Computed properties of Ga5InN4As2 (P3m1)

Ga5InN4As2 was derived from Ga5AlN4As2 (P3m1; itself made from GaN by substitution) by replacing Al by In.

r2SCAN: meta-GGA DFT (VASP), gave the structure
PBEsol: plane-wave DFT (VASP), relaxed for itself

Computing times, on virtual CPUs of a shared Intel Xeon server
Method | k-points | One run
r2SCAN (VASP) | 11×11×2 | 5.6 min on 2 CPUs
PBEsol (VASP) | 11×11×2 | 4.8 min on 1 CPU
HSE06 (VASP) | 6×6×1 | 7.3 min on 16 CPUs
One run is the wall time to compute the 12-atom cell from scratch, at fixed geometry with those k-points, plus any analysis of its bands, orbitals and charges, which differs between methods.

An atom moved by 0.9 Å as the cell relaxed, so its bonds may not be those that it was built with. A machine-learned potential finds that this structure, once disturbed, distorts and gains at least 28 meV per atom. The density of states is a broadened average over interpolated bands, and can be 20% or more from the value at the Fermi level itself.

data_Ga5InN4As2
_symmetry_space_group_name_H-M 'P3m1'
_symmetry_Int_Tables_number 156
_cell_length_a 3.258
_cell_length_b 3.258
_cell_length_c 20.306
_cell_angle_alpha 90
_cell_angle_beta 90
_cell_angle_gamma 120
loop_
_atom_site_label
_atom_site_fract_x
_atom_site_fract_y
_atom_site_fract_z
N1 0.3333 0.6667 0.8919
N2 0.3333 0.6667 0.581
N3 0.6667 0.3333 0.0172
N4 0.3333 0.6667 0.1427
In1 0.3333 0.6667 0.2575
Ga1 0.6667 0.3333 0.8659
Ga2 0.3333 0.6667 0.6735
Ga3 0.6667 0.3333 0.5443
Ga4 0.6667 0.3333 0.1172
Ga5 0.3333 0.6667 0.9919
As1 0.6667 0.3333 0.7421
As2 0.6667 0.3333 0.425

Property | Method and value
Formation energy (eV/atom) | r2SCAN gives −0.261, PBEsol gives −0.224
Volume per atom (Å³) | r2SCAN gives 15.55, PBEsol gives 15.07
Density of states within 0.4 eV of E_F (states/eV per atom) | r2SCAN gives 0.12, PBEsol gives 0.14

It has no band gap in r2SCAN.

At 0 K, the machine-learned potential PET-MAD-S 1.6 finds it unstable, with imaginary vibration in a supercell of 48 atoms (down to 152i cm⁻¹).